Relaxed structures: Ga3AlN3P

Biaxial strain was applied to Ga3AlN3P in the (0001) plane. Positive strain is tensile. Indices refer to the conventional cell of the ordered crystal (R3m). On the cubic axes of the simpler crystal in which Al and Ga aren't told apart, (0001) is of the type {111}. The atoms and the rest of the lattice relaxed, so that the only stress is the imposed one.

Ga3AlN3P (R3m), -1% biaxial strain in the (0001) plane, relaxed in r2SCAN (VASP):
{"group": "R3m", "cell": {"a": 6.598, "c": 8.268}, "sites": [["Al", "3a", 0, 0, 0.0243], ["Ga", "9b", 0.0246, 0.5123, 0.9919], ["N", "9b", 0.0082, 0.5041, 0.7485], ["P", "3a", 0, 0, 0.7545]]}

Ga3AlN3P (R3m), +1% biaxial strain in the (0001) plane, relaxed in r2SCAN (VASP):
{"group": "R3m", "cell": {"a": 6.732, "c": 8.192}, "sites": [["Al", "3a", 0, 0, 0.976], ["Ga", "9b", 0.1792, 0.3585, 0.3395], ["N", "9b", 0.1712, 0.3425, 0.5855], ["P", "3a", 0, 0, 0.249]]}

Ga3AlN3P (R3m), +1% biaxial strain in the (0001) plane, relaxed in PBEsol (Quantum ESPRESSO):
{"group": "R3m", "cell": {"a": 6.725, "c": 8.178}, "sites": [["Al", "3a", 0, 0, 0.9756], ["Ga", "9b", 0.1797, 0.3594, 0.3395], ["N", "9b", 0.1707, 0.3415, 0.5855], ["P", "3a", 0, 0, 0.2494]]}

Ga3AlN3P (R3m), +2% biaxial strain in the (0001) plane, relaxed in r2SCAN (VASP):
{"group": "R3m", "cell": {"a": 6.798, "c": 8.157}, "sites": [["Al", "3a", 0, 0, 0.976], ["Ga", "9b", 0.1793, 0.3585, 0.3387], ["N", "9b", 0.1714, 0.3428, 0.5858], ["P", "3a", 0, 0, 0.2505]]}

Ga3AlN3P (R3m), +2% biaxial strain in the (0001) plane, relaxed in PBEsol (Quantum ESPRESSO):
{"group": "R3m", "cell": {"a": 6.791, "c": 8.14}, "sites": [["Al", "3a", 0, 0, 0.9758], ["Ga", "9b", 0.1798, 0.3596, 0.3385], ["N", "9b", 0.1709, 0.3419, 0.5858], ["P", "3a", 0, 0, 0.2512]]}

Ga3AlN3P (R3m), +2% biaxial strain in the (0001) plane, other dimensions held, relaxed in r2SCAN (VASP):
{"group": "R3m", "cell": {"a": 6.798, "c": 8.229}, "sites": [["Al", "3a", 0, 0, 0.9762], ["Ga", "9b", 0.1791, 0.3582, 0.3393], ["N", "9b", 0.1714, 0.3427, 0.5855], ["P", "3a", 0, 0, 0.2495]]}

Ga3AlN3P (R3m), +2% biaxial strain in the (0001) plane, other dimensions held, relaxed in PBEsol (Quantum ESPRESSO):
{"group": "R3m", "cell": {"a": 6.791, "c": 8.218}, "sites": [["Al", "3a", 0, 0, 0.9758], ["Ga", "9b", 0.1795, 0.3591, 0.3392], ["N", "9b", 0.1709, 0.3417, 0.5855], ["P", "3a", 0, 0, 0.2499]]}
